Relaxed structures: C10F8

In C10F8, every F atom was replaced by Cl or Br. Each began in the structure of C10F8, and the atoms and the lattice relaxed within its symmetry.

C10F8 (P21/c), relaxed in HSE06+D3 (VASP):
{"group": "P2_1/c", "cell": {"a": 9.192, "b": 6.156, "c": 8.877, "beta": 117.05}, "sites": [["C", "4e", 0.0281, 0.6026, 0.486], ["C", "4e", 0.0837, 0.2367, 0.1431], ["C", "4e", 0.1926, 0.6597, 0.5877], ["C", "4e", 0.2414, 0.1745, 0.2415], ["C", "4e", 0.2966, 0.5264, 0.7135], ["F", "4e", 0.0365, 0.0705, 0.6749], ["F", "4e", 0.2519, 0.6531, 0.0626], ["F", "4e", 0.3435, 0.1974, 0.8649], ["F", "4e", 0.4504, 0.585, 0.8103]]}

C10Cl8 (P21/c), relaxed in HSE06+D3 (VASP):
{"group": "P2_1/c", "cell": {"a": 11.123, "b": 6.238, "c": 11.355, "beta": 117.93}, "sites": [["C", "4e", 0.0242, 0.0913, 0.0443], ["C", "4e", 0.0737, 0.7171, 0.4381], ["C", "4e", 0.1668, 0.1365, 0.1089], ["C", "4e", 0.2075, 0.6526, 0.4904], ["C", "4e", 0.2541, 0.0264, 0.0754], ["Cl", "4e", 0.0383, 0.5397, 0.8604], ["Cl", "4e", 0.2434, 0.1847, 0.7365], ["Cl", "4e", 0.3207, 0.7046, 0.9607], ["Cl", "4e", 0.4208, 0.0948, 0.1425]]}

C10Cl8 (P21/c), relaxed in r2SCAN+D4 (our DFT code):
{"group": "P2_1/c", "cell": {"a": 10.958, "b": 6.214, "c": 10.845, "beta": 117.64}, "sites": [["C", "4e", 0.0246, 0.0938, 0.045], ["C", "4e", 0.0747, 0.722, 0.4377], ["C", "4e", 0.1689, 0.1394, 0.1103], ["C", "4e", 0.2101, 0.6564, 0.4896], ["C", "4e", 0.2573, 0.0262, 0.0756], ["Cl", "4e", 0.0388, 0.5297, 0.8592], ["Cl", "4e", 0.2474, 0.1763, 0.7422], ["Cl", "4e", 0.3249, 0.6972, 0.9577], ["Cl", "4e", 0.4268, 0.0965, 0.1427]]}

C10Br8 (P21/c), relaxed in HSE06+D3 (VASP):
{"group": "P2_1/c", "cell": {"a": 11.653, "b": 6.438, "c": 13.005, "beta": 122.49}, "sites": [["Br", "4e", 0.0265, 0.0393, 0.6599], ["Br", "4e", 0.2663, 0.7368, 0.9998], ["Br", "4e", 0.3083, 0.2492, 0.8583], ["Br", "4e", 0.4226, 0.6413, 0.7828], ["C", "4e", 0.0274, 0.5823, 0.4814], ["C", "4e", 0.0646, 0.1935, 0.1277], ["C", "4e", 0.1694, 0.6258, 0.5573], ["C", "4e", 0.1939, 0.1191, 0.2084], ["C", "4e", 0.2458, 0.5459, 0.6738]]}

C10Br8 (P21/c), relaxed in rVV10 (our DFT code) (doubtful: it relaxed to a cell whose proportions differ from the given one's by over 8%):
{"group": "P2_1/c", "cell": {"a": 11.193, "b": 6.452, "c": 11.84, "beta": 119.98}, "sites": [["Br", "4e", 0.0278, 0.0195, 0.6656], ["Br", "4e", 0.2727, 0.7155, 0.9937], ["Br", "4e", 0.3215, 0.2146, 0.8699], ["Br", "4e", 0.4354, 0.6314, 0.7949], ["C", "4e", 0.0276, 0.5873, 0.4803], ["C", "4e", 0.0676, 0.2064, 0.1312], ["C", "4e", 0.1726, 0.6295, 0.5574], ["C", "4e", 0.2011, 0.1366, 0.2141], ["C", "4e", 0.2526, 0.5367, 0.6786]]}

C10Br8 (P21/c), relaxed in r2SCAN+D3(BJ) (our DFT code) (doubtful: it relaxed to a cell whose proportions differ from the given one's by over 8%):
{"group": "P2_1/c", "cell": {"a": 11.221, "b": 6.485, "c": 12.065, "beta": 120.27}, "sites": [["Br", "4e", 0.0268, 0.0295, 0.663], ["Br", "4e", 0.2712, 0.7244, 0.9954], ["Br", "4e", 0.315, 0.2289, 0.8667], ["Br", "4e", 0.4303, 0.6331, 0.791], ["C", "4e", 0.0278, 0.5854, 0.4807], ["C", "4e", 0.0659, 0.2014, 0.1302], ["C", "4e", 0.1718, 0.6279, 0.5575], ["C", "4e", 0.1979, 0.1299, 0.213], ["C", "4e", 0.25, 0.5399, 0.6778]]}

C10Br8 (P21/c), relaxed in r2SCAN+D4 (our DFT code) (doubtful: it relaxed to a cell whose proportions differ from the given one's by over 8%):
{"group": "P2_1/c", "cell": {"a": 11.248, "b": 6.494, "c": 12.106, "beta": 120.38}, "sites": [["Br", "4e", 0.028, 0.0311, 0.6633], ["Br", "4e", 0.2699, 0.7251, 0.9946], ["Br", "4e", 0.3153, 0.2322, 0.8663], ["Br", "4e", 0.4294, 0.6351, 0.7898], ["C", "4e", 0.0275, 0.5852, 0.4805], ["C", "4e", 0.0664, 0.2002, 0.1302], ["C", "4e", 0.1712, 0.6282, 0.557], ["C", "4e", 0.198, 0.128, 0.2128], ["C", "4e", 0.2496, 0.5412, 0.6772]]}
